BAl3P2As2 (P3m1)

BAl3P2As2 was modelled from GaAl3P2As2 (P3m1; itself made from AlP by substitution) by replacing Ga by B.

The geometry is from PBEsol (VASP, 520 eV cutoff) under symmetry constraints. Single-point runs followed with G0W0@PBEsol (VASP). Values from the machine-learned potential PET-OMAD-S follow a separate relaxation.

Computing times, on virtual CPUs of a shared Intel Xeon server
Method | k-points | One run
PBEsol (VASP) | 7×7×2 | not given
r2SCAN+D3(BJ) (GPAW) | 7×7×2 | 2.2 min on 2 CPUs
HSE06 (VASP) | 4×4×1 | not given
G0W0@PBEsol (VASP) | 3×3×1 | not given
PET-OMAD-S | n/a | under 1 s on 1 CPU
One run is the wall time to compute the 8-atom cell from scratch, at fixed geometry with those k-points, plus any analysis of its bands, orbitals and charges, which differs between methods.

The G0W0@PBEsol gap is rough, as its k-mesh is coarse. The formation energy's elemental references include orthorhombic P.

{"space_group": "P3m1 (No. 156)", "abc_angstrom": [3.766, 3.766, 12.617], "angles": [90, 90, 120], "sites": [["Al", "1c", 0.6667, 0.3333, 0.2388], ["Al", "1b", 0.3333, 0.6667, 0.4931], ["Al", "1c", 0.6667, 0.3333, 0.7632], ["P", "1b", 0.3333, 0.6667, 0.17], ["P", "1c", 0.6667, 0.3333, 0.426], ["B", "1b", 0.3333, 0.6667, 0.0128], ["As", "1b", 0.3333, 0.6667, 0.6866], ["As", "1c", 0.6667, 0.3333, 0.9594]]}

Property | PBEsol | G0W0@PBEsol | PET-OMAD-S
Band gap (eV) | 0.58 | 1.32 | n/a
Formation energy (eV/atom) | −0.268 | n/a | −0.273
Volume per atom (Å³) | 19.37 | n/a | 19.36
Bulk modulus (GPa) | 87 | n/a | 85

In PBEsol the gap is direct; the valence edge is mainly As p. r2SCAN+D3(BJ) in the program GPAW disagrees on the formation energy, giving −0.402 eV/atom.

At 0 K, PBEsol finds no imaginary vibration at the zone centre.